Relaxed structures: WMoN2

In WMoN2, one W atom in 8 (site 2 of 2) was replaced by Nb, Sb or Hf. All runs used one cell of 32 atoms, in which the atoms and the lattice relaxed.

Nb substituting for W (site 2 of 2) in WMoN2 (P3m1), 1 in 8, relaxed in PBE (VASP):
{"group": "P3m1", "cell": {"a": 5.748, "c": 11.458}, "sites": [["Mo", "1a", 0, 0, 0.4936], ["Mo", "1a", 0, 0, 0.994], ["Mo", "3d", 0.5086, 0.0172, 0.2459], ["Mo", "3d", 0.5104, 0.0209, 0.746], ["N", "1b", "1/3", "2/3", 0.3622], ["N", "1b", "1/3", "2/3", 0.8611], ["N", "1c", "2/3", "1/3", 0.1096], ["N", "1c", "2/3", "1/3", 0.6097], ["N", "3d", 0.1657, 0.3313, 0.6238], ["N", "3d", 0.1677, 0.3355, 0.122], ["N", "3d", 0.3345, 0.1672, 0.8734], ["N", "3d", 0.3373, 0.1686, 0.3754], ["Nb", "1a", 0, 0, 0.2445], ["W", "1a", 0, 0, 0.7439], ["W", "3d", 0.019, 0.5095, 0.4962], ["W", "3d", 0.0201, 0.5101, 0.9956]]}

Sb substituting for W (site 2 of 2) in WMoN2 (P3m1), 1 in 8, relaxed in PBE (VASP):
{"group": "P3m1", "cell": {"a": 5.788, "c": 11.591}, "sites": [["Mo", "1a", 0, 0, 0.4985], ["Mo", "1a", 0, 0, 0.9913], ["Mo", "3d", 0.5118, 0.0236, 0.7455], ["Mo", "3d", 0.5119, 0.0237, 0.2464], ["N", "1b", "1/3", "2/3", 0.3612], ["N", "1b", "1/3", "2/3", 0.8568], ["N", "1c", "2/3", "1/3", 0.1063], ["N", "1c", "2/3", "1/3", 0.6107], ["N", "3d", 0.1657, 0.3313, 0.627], ["N", "3d", 0.1765, 0.353, 0.1108], ["N", "3d", 0.3331, 0.1665, 0.8701], ["N", "3d", 0.3562, 0.1781, 0.389], ["Sb", "1a", 0, 0, 0.246], ["W", "1a", 0, 0, 0.7442], ["W", "3d", 0.0209, 0.5105, 0.4997], ["W", "3d", 0.0231, 0.5115, 0.9913]]}

Hf substituting for W (site 2 of 2) in WMoN2 (P3m1), 1 in 8, relaxed in PBE (VASP):
{"group": "P3m1", "cell": {"a": 5.761, "c": 11.466}, "sites": [["Hf", "1a", 0, 0, 0.2457], ["Mo", "1a", 0, 0, 0.4953], ["Mo", "1a", 0, 0, 0.994], ["Mo", "3d", 0.5078, 0.0156, 0.2456], ["Mo", "3d", 0.5107, 0.0214, 0.7459], ["N", "1b", "1/3", "2/3", 0.3627], ["N", "1b", "1/3", "2/3", 0.8606], ["N", "1c", "2/3", "1/3", 0.1092], ["N", "1c", "2/3", "1/3", 0.6098], ["N", "3d", 0.166, 0.3319, 0.6241], ["N", "3d", 0.1692, 0.3384, 0.1206], ["N", "3d", 0.3343, 0.1672, 0.8726], ["N", "3d", 0.3387, 0.1694, 0.3767], ["W", "1a", 0, 0, 0.7446], ["W", "3d", 0.0186, 0.5093, 0.4966], ["W", "3d", 0.0198, 0.5099, 0.9951]]}
